Relaxed structures: TiAu2

A uniaxial stress strained TiAu2 along [100]. Positive strain is tensile. The atoms and the rest of the lattice relaxed, so that the only stress is the imposed one.

TiAu2 (I4/mmm), spin-polarized, relaxed in MS1 (VASP):
{"group": "I4/mmm", "cell": {"a": 3.418, "c": 8.482}, "sites": [["Au", "4e", 0, 0, 0.3345], ["Ti", "2a", 0, 0, 0]]}

TiAu2 (I4/mmm), +0.8% uniaxial strain along [100], spin-polarized, relaxed in r2SCAN (our DFT code):
{"group": "Immm", "cell": {"a": 3.407, "b": 3.461, "c": 8.585}, "sites": [["Au", "4i", 0, 0, 0.3356], ["Ti", "2a", 0, 0, 0]]}

TiAu2 (I4/mmm), +0.8% uniaxial strain along [100], spin-polarized, relaxed in PBEsol (our DFT code):
{"group": "Immm", "cell": {"a": 3.386, "b": 3.442, "c": 8.461}, "sites": [["Au", "4i", 0, 0, 0.335], ["Ti", "2a", 0, 0, 0]]}

TiAu2 (I4/mmm), +1.6% uniaxial strain along [100], spin-polarized, relaxed in r2SCAN (our DFT code):
{"group": "Immm", "cell": {"a": 3.38, "b": 3.488, "c": 8.582}, "sites": [["Au", "4i", 0, 0, 0.3356], ["Ti", "2a", 0, 0, 0]]}

TiAu2 (I4/mmm), +1.6% uniaxial strain along [100], spin-polarized, relaxed in PBEsol (our DFT code):
{"group": "Immm", "cell": {"a": 3.357, "b": 3.47, "c": 8.463}, "sites": [["Au", "4i", 0, 0, 0.3351], ["Ti", "2a", 0, 0, 0]]}

TiAu2 (I4/mmm), +2.4% uniaxial strain along [100], spin-polarized, relaxed in r2SCAN (our DFT code):
{"group": "Immm", "cell": {"a": 3.353, "b": 3.516, "c": 8.576}, "sites": [["Au", "4i", 0, 0, 0.3356], ["Ti", "2a", 0, 0, 0]]}

TiAu2 (I4/mmm), +2.4% uniaxial strain along [100], spin-polarized, relaxed in PBEsol (our DFT code):
{"group": "Immm", "cell": {"a": 3.33, "b": 3.497, "c": 8.464}, "sites": [["Au", "4i", 0, 0, 0.3351], ["Ti", "2a", 0, 0, 0]]}

TiAu2 (I4/mmm), +2.4% uniaxial strain along [100], spin-polarized, relaxed in LDA (VASP):
{"group": "Immm", "cell": {"a": 3.311, "b": 3.473, "c": 8.387}, "sites": [["Au", "4i", 0, 0, 0.335], ["Ti", "2a", 0, 0, 0]]}

TiAu2 (I4/mmm), +2.4% uniaxial strain along [100], spin-polarized, relaxed in MS1 (VASP):
{"group": "Immm", "cell": {"a": 3.328, "b": 3.5, "c": 8.483}, "sites": [["Au", "4i", 0, 0, 0.3346], ["Ti", "2a", 0, 0, 0]]}

TiAu2 (I4/mmm), +2.4% uniaxial strain along [100], spin-polarized, relaxed in HSE06 (our DFT code):
{"group": "Immm", "cell": {"a": 3.335, "b": 3.511, "c": 8.663}, "sites": [["Au", "4i", 0, 0, 0.3362], ["Ti", "2a", 0, 0, 0]]}

TiAu2 (I4/mmm), +2.4% uniaxial strain along [100], other dimensions held, spin-polarized, relaxed in r2SCAN (our DFT code):
{"group": "Immm", "cell": {"a": 3.433, "b": 3.516, "c": 8.586}, "sites": [["Au", "4i", 0, 0, 0.3353], ["Ti", "2a", 0, 0, 0]]}

TiAu2 (I4/mmm), +2.4% uniaxial strain along [100], other dimensions held, spin-polarized, relaxed in PBEsol (our DFT code):
{"group": "Immm", "cell": {"a": 3.415, "b": 3.497, "c": 8.459}, "sites": [["Au", "4i", 0, 0, 0.3346], ["Ti", "2a", 0, 0, 0]]}
